Relaxed structures: CsInMo2O8

A uniaxial stress strained CsInMo2O8 along [11-20]. Positive strain is tensile. The atoms and the rest of the lattice relaxed, so that the only stress is the imposed one.

CsInMo2O8 (P-3m1), -2.4% uniaxial strain along [11-20], relaxed in HSE06 (VASP):
{"group": "C2/m", "cell": {"a": 10.276, "b": 5.738, "c": 8.38, "beta": 90.32}, "sites": [["Cs", "2a", 0, 0, 0], ["In", "2c", 0, 0, 0.5], ["Mo", "4i", 0.1726, 0.5, 0.2799], ["O", "4i", 0.1613, 0, 0.6628], ["O", "4i", 0.1647, 0.5, 0.0758], ["O", "8j", 0.0919, 0.2496, 0.3504]]}

CsInMo2O8 (P-3m1), -2.4% uniaxial strain along [11-20], relaxed in PBEsol (VASP):
{"group": "C2/m", "cell": {"a": 10.279, "b": 5.735, "c": 8.106, "beta": 90.47}, "sites": [["Cs", "2a", 0, 0, 0], ["In", "2c", 0, 0, 0.5], ["Mo", "4i", 0.1717, 0.5, 0.2711], ["O", "4i", 0.1615, 0, 0.667], ["O", "4i", 0.1652, 0.5, 0.0582], ["O", "8j", 0.0896, 0.2475, 0.3425]]}

CsInMo2O8 (P-3m1), -2.4% uniaxial strain along [11-20], relaxed in r2SCAN (VASP):
{"group": "C2/m", "cell": {"a": 10.297, "b": 5.746, "c": 8.154, "beta": 90.34}, "sites": [["Cs", "2a", 0, 0, 0], ["In", "2c", 0, 0, 0.5], ["Mo", "4i", 0.1717, 0.5, 0.2725], ["O", "4i", 0.1622, 0, 0.6647], ["O", "4i", 0.1662, 0.5, 0.0608], ["O", "8j", 0.0894, 0.2481, 0.3436]]}

CsInMo2O8 (P-3m1), -1.2% uniaxial strain along [11-20], relaxed in HSE06 (VASP):
{"group": "C2/m", "cell": {"a": 10.232, "b": 5.808, "c": 8.329, "beta": 90.13}, "sites": [["Cs", "2a", 0, 0, 0], ["In", "2c", 0, 0, 0.5], ["Mo", "4i", 0.1695, 0.5, 0.2797], ["O", "4i", 0.165, 0, 0.6582], ["O", "4i", 0.166, 0.5, 0.0743], ["O", "8j", 0.0877, 0.2509, 0.3477]]}

CsInMo2O8 (P-3m1), -1.2% uniaxial strain along [11-20], relaxed in PBEsol (VASP):
{"group": "C2/m", "cell": {"a": 10.228, "b": 5.806, "c": 8.069, "beta": 90.23}, "sites": [["Cs", "2a", 0, 0, 0], ["In", "2c", 0, 0, 0.5], ["Mo", "4i", 0.1689, 0.5, 0.2712], ["O", "4i", 0.1646, 0, 0.6632], ["O", "4i", 0.1661, 0.5, 0.0574], ["O", "8j", 0.0861, 0.2489, 0.3406]]}

CsInMo2O8 (P-3m1), -1.2% uniaxial strain along [11-20], relaxed in r2SCAN (VASP):
{"group": "C2/m", "cell": {"a": 10.249, "b": 5.817, "c": 8.121, "beta": 90.16}, "sites": [["Cs", "2a", 0, 0, 0], ["In", "2c", 0, 0, 0.5], ["Mo", "4i", 0.1692, 0.5, 0.2728], ["O", "4i", 0.1647, 0, 0.6617], ["O", "4i", 0.1665, 0.5, 0.0603], ["O", "8j", 0.0866, 0.2495, 0.3424]]}

CsInMo2O8 (P-3m1), +1.2% uniaxial strain along [11-20], relaxed in HSE06 (VASP):
{"group": "C2/m", "cell": {"a": 10.129, "b": 5.949, "c": 8.27, "beta": 90.11}, "sites": [["Cs", "2a", 0, 0, 0], ["In", "2c", 0, 0, 0.5], ["Mo", "4i", 0.1635, 0.5, 0.7191], ["O", "4i", 0.1677, 0.5, 0.9258], ["O", "4i", 0.1721, 0, 0.3516], ["O", "8j", 0.0799, 0.2537, 0.6559]]}

CsInMo2O8 (P-3m1), +1.2% uniaxial strain along [11-20], relaxed in PBEsol (VASP):
{"group": "C2/m", "cell": {"a": 10.128, "b": 5.947, "c": 8.007, "beta": 90.21}, "sites": [["Cs", "2a", 0, 0, 0], ["In", "2c", 0, 0, 0.5], ["Mo", "4i", 0.1646, 0.5, 0.7276], ["O", "4i", 0.1671, 0.5, 0.943], ["O", "4i", 0.1689, 0, 0.3423], ["O", "8j", 0.0811, 0.2518, 0.6609]]}

CsInMo2O8 (P-3m1), +1.2% uniaxial strain along [11-20], relaxed in r2SCAN (VASP):
{"group": "C2/m", "cell": {"a": 10.146, "b": 5.958, "c": 8.062, "beta": 90.15}, "sites": [["Cs", "2a", 0, 0, 0], ["In", "2c", 0, 0, 0.5], ["Mo", "4i", 0.1642, 0.5, 0.7259], ["O", "4i", 0.1669, 0.5, 0.9399], ["O", "4i", 0.1697, 0, 0.3446], ["O", "8j", 0.0808, 0.2523, 0.6594]]}

CsInMo2O8 (P-3m1), +2.4% uniaxial strain along [11-20], relaxed in HSE06 (VASP):
{"group": "C2/m", "cell": {"a": 10.078, "b": 6.02, "c": 8.24, "beta": 90.28}, "sites": [["Cs", "2a", 0, 0, 0], ["In", "2c", 0, 0, 0.5], ["Mo", "4i", 0.1613, 0.5, 0.7183], ["O", "4i", 0.1684, 0.5, 0.9257], ["O", "4i", 0.1744, 0, 0.3549], ["O", "8j", 0.0773, 0.2552, 0.6566]]}

CsInMo2O8 (P-3m1), +2.4% uniaxial strain along [11-20], relaxed in PBEsol (VASP):
{"group": "C2/m", "cell": {"a": 10.078, "b": 6.017, "c": 7.975, "beta": 90.4}, "sites": [["Cs", "2a", 0, 0, 0], ["In", "2c", 0, 0, 0.5], ["Mo", "4i", 0.1622, 0.5, 0.7269], ["O", "4i", 0.1676, 0.5, 0.9431], ["O", "4i", 0.1713, 0, 0.3456], ["O", "8j", 0.0784, 0.2532, 0.6617]]}

CsInMo2O8 (P-3m1), +2.4% uniaxial strain along [11-20], relaxed in r2SCAN (VASP):
{"group": "C2/m", "cell": {"a": 10.093, "b": 6.029, "c": 8.032, "beta": 90.3}, "sites": [["Cs", "2a", 0, 0, 0], ["In", "2c", 0, 0, 0.5], ["Mo", "4i", 0.1617, 0.5, 0.7252], ["O", "4i", 0.1672, 0.5, 0.9398], ["O", "4i", 0.1724, 0, 0.3482], ["O", "8j", 0.0779, 0.2537, 0.6603]]}

CsInMo2O8 (P-3m1), +2.4% uniaxial strain along [11-20], other dimensions held, relaxed in HSE06 (VASP):
{"group": "C2/m", "cell": {"a": 10.182, "b": 6.02, "c": 8.291, "beta": 90.0}, "sites": [["Cs", "2a", 0, 0, 0], ["In", "2c", 0, 0, 0.5], ["Mo", "4i", 0.1626, 0.5, 0.7154], ["O", "4i", 0.1669, 0.5, 0.9215], ["O", "4i", 0.1733, 0, 0.3545], ["O", "8j", 0.0797, 0.2554, 0.6534]]}

CsInMo2O8 (P-3m1), +2.4% uniaxial strain along [11-20], other dimensions held, relaxed in PBEsol (VASP):
{"group": "C2/m", "cell": {"a": 10.178, "b": 6.017, "c": 8.039, "beta": 90.0}, "sites": [["Cs", "2a", 0, 0, 0], ["In", "2c", 0, 0, 0.5], ["Mo", "4i", 0.1632, 0.5, 0.7235], ["O", "4i", 0.1659, 0.5, 0.938], ["O", "4i", 0.1706, 0, 0.346], ["O", "8j", 0.0803, 0.2534, 0.6584]]}

CsInMo2O8 (P-3m1), +2.4% uniaxial strain along [11-20], other dimensions held, relaxed in r2SCAN (VASP):
{"group": "C2/m", "cell": {"a": 10.198, "b": 6.029, "c": 8.086, "beta": 90.0}, "sites": [["Cs", "2a", 0, 0, 0], ["In", "2c", 0, 0, 0.5], ["Mo", "4i", 0.1628, 0.5, 0.7221], ["O", "4i", 0.1662, 0.5, 0.9353], ["O", "4i", 0.1716, 0, 0.3485], ["O", "8j", 0.0798, 0.2539, 0.6574]]}
